Relaxed structures: TaNi7

In TaNi7, every Ta atom was replaced by Zr or Hf. Each began in the structure of TaNi7, and the atoms and the lattice relaxed within its symmetry.

TaNi7 (P-6m2), relaxed in r2SCAN (VASP):
{"group": "P-6m2", "cell": {"a": 5.05, "c": 4.079}, "sites": [["Ni", "1d", "1/3", "2/3", 0.5], ["Ni", "3j", 0.0037, 0.5019, 0], ["Ni", "3k", 0.3457, 0.1729, 0.5], ["Ta", "1a", 0, 0, 0]]}

ZrNi7 (P-6m2), held on the lattice of TaNi7, spin-polarized, relaxed in r2SCAN (VASP):
{"group": "P-6m2", "cell": {"a": 5.05, "c": 4.08}, "sites": [["Ni", "1d", "1/3", "2/3", 0.5], ["Ni", "3j", 0.0036, 0.5018, 0], ["Ni", "3k", 0.3547, 0.1773, 0.5], ["Zr", "1a", 0, 0, 0]]}

ZrNi7 (P-6m2), held on the lattice of TaNi7, spin-polarized, relaxed in PBEsol (VASP):
{"group": "P-6m2", "cell": {"a": 5.033, "c": 4.067}, "sites": [["Ni", "1d", "1/3", "2/3", 0.5], ["Ni", "3j", 0.0041, 0.5021, 0], ["Ni", "3k", 0.3533, 0.1766, 0.5], ["Zr", "1a", 0, 0, 0]]}
